Relaxed structures: In3Sn

In In3Sn, every Sn atom was replaced by Ga or Pb. Each began in the structure of In3Sn, and the atoms and the lattice relaxed within its symmetry.

In3Sn (Pm-3m), relaxed in r2SCAN (VASP):
{"group": "Pm-3m", "cell": {"a": 4.759}, "sites": [["In", "3c", 0, 0.5, 0.5], ["Sn", "1a", 0, 0, 0]]}

In3Sn (Pm-3m), relaxed in PBEsol (VASP):
{"group": "Pm-3m", "cell": {"a": 4.709}, "sites": [["In", "3c", 0, 0.5, 0.5], ["Sn", "1a", 0, 0, 0]]}

In3Sn (Pm-3m), relaxed in WC (GPAW):
{"group": "Pm-3m", "cell": {"a": 4.698}, "sites": [["In", "3c", 0, 0.5, 0.5], ["Sn", "1a", 0, 0, 0]]}

In3Sn (Pm-3m), relaxed in BEEF-vdW (VASP):
{"group": "Pm-3m", "cell": {"a": 4.876}, "sites": [["In", "3c", 0, 0.5, 0.5], ["Sn", "1a", 0, 0, 0]]}

In3Ga (Pm-3m), relaxed in WC (GPAW):
{"group": "Pm-3m", "cell": {"a": 4.544}, "sites": [["Ga", "1a", 0, 0, 0], ["In", "3c", 0, 0.5, 0.5]]}

In3Ga (Pm-3m), relaxed in BEEF-vdW (VASP):
{"group": "Pm-3m", "cell": {"a": 4.733}, "sites": [["Ga", "1a", 0, 0, 0], ["In", "3c", 0, 0.5, 0.5]]}

In3Pb (Pm-3m), relaxed in PBEsol (VASP):
{"group": "Pm-3m", "cell": {"a": 4.764}, "sites": [["In", "3c", 0, 0.5, 0.5], ["Pb", "1a", 0, 0, 0]]}

In3Pb (Pm-3m), relaxed in WC (GPAW):
{"group": "Pm-3m", "cell": {"a": 4.752}, "sites": [["In", "3c", 0, 0.5, 0.5], ["Pb", "1a", 0, 0, 0]]}

In3Pb (Pm-3m), relaxed in BEEF-vdW (VASP):
{"group": "Pm-3m", "cell": {"a": 4.936}, "sites": [["In", "3c", 0, 0.5, 0.5], ["Pb", "1a", 0, 0, 0]]}

In3Ga (Pm-3m), held on the lattice of In3Sn, relaxed in r2SCAN (VASP):
{"group": "Pm-3m", "cell": {"a": 4.759}, "sites": [["Ga", "1a", 0, 0, 0], ["In", "3c", 0, 0.5, 0.5]]}

In3Ga (Pm-3m), held on the lattice of In3Sn, relaxed in PBEsol (VASP):
{"group": "Pm-3m", "cell": {"a": 4.709}, "sites": [["Ga", "1a", 0, 0, 0], ["In", "3c", 0, 0.5, 0.5]]}

In3Ga (Pm-3m), held on the lattice of In3Sn, relaxed in WC (GPAW):
{"group": "Pm-3m", "cell": {"a": 4.697}, "sites": [["Ga", "1a", 0, 0, 0], ["In", "3c", 0, 0.5, 0.5]]}

In3Ga (Pm-3m), held on the lattice of In3Sn, relaxed in BEEF-vdW (VASP):
{"group": "Pm-3m", "cell": {"a": 4.876}, "sites": [["Ga", "1a", 0, 0, 0], ["In", "3c", 0, 0.5, 0.5]]}
